Relaxed structures: Ge2STe

The amount of P in Ge2STe was varied, by putting it in place of one S atom in cells of 32 and 16 atoms. In each cell the atoms and the lattice relaxed.

P substituting for S in Ge2STe (Pm), 12.5% P, relaxed in PBEsol (GPAW):
32
Lattice="-0.3638 7.876 5.7895 -0.3638 -7.876 5.7895 7.9017 0 5.825" pbc="T T T"
Te -0.04 -0.017 2.738
Ge 1.965 -1.982 3.137
Ge 1.914 1.969 3.249
S 1.975 -1.987 5.572
Ge 3.603 -3.936 5.718
Ge 7.718 -0.013 5.699
Ge 3.485 0.076 5.735
P 1.81 1.969 5.689
Ge 3.485 3.862 5.735
Te -0.404 -3.921 8.528
Te -0.385 0.025 8.531
Te -0.385 3.913 8.531
Te 3.696 -3.954 8.586
Te 3.754 -0.019 8.573
Te 3.754 3.957 8.573
Ge 1.655 1.969 8.824
Ge 5.704 -5.907 8.948
Ge 1.601 -1.956 8.926
Ge 5.753 -2.005 8.949
Ge 5.76 1.969 8.898
Ge 5.753 5.943 8.949
S 5.834 -1.997 11.348
S 1.701 1.969 11.297
S 5.84 1.969 11.341
S 5.834 5.935 11.348
S 5.727 -5.907 11.368
S 1.612 -1.951 11.362
Ge 7.354 -3.925 11.488
Ge 3.239 -0.002 11.507
Ge 7.518 0.122 11.503
Ge 7.518 3.816 11.503
Te 3.333 0.016 14.376

P substituting for S in Ge2STe (Pm), 25% P, relaxed in PBEsol (GPAW):
16
Lattice="0 -7.75 0 -3.7426 -3.875 -5.7938 8.3131 0 -0.0342" pbc="T T T"
Te 4.505 -7.762 -3.081
Te 4.505 -3.863 -3.081
Te 0.344 -7.749 -3.049
Te 0.344 -3.876 -3.049
Ge 2.373 -5.812 -2.695
Ge 6.497 -5.812 -2.698
Ge 2.34 -1.937 -2.671
Ge 6.493 -1.937 -2.597
S 2.503 -5.812 -0.308
S 6.498 -5.812 -0.286
S 2.429 -1.937 -0.265
P 6.429 -1.937 -0.188
Ge 4.102 -7.783 -0.132
Ge 4.102 -3.842 -0.132
Ge 8.081 -3.807 -0.134
Ge 8.081 -0.068 -0.134
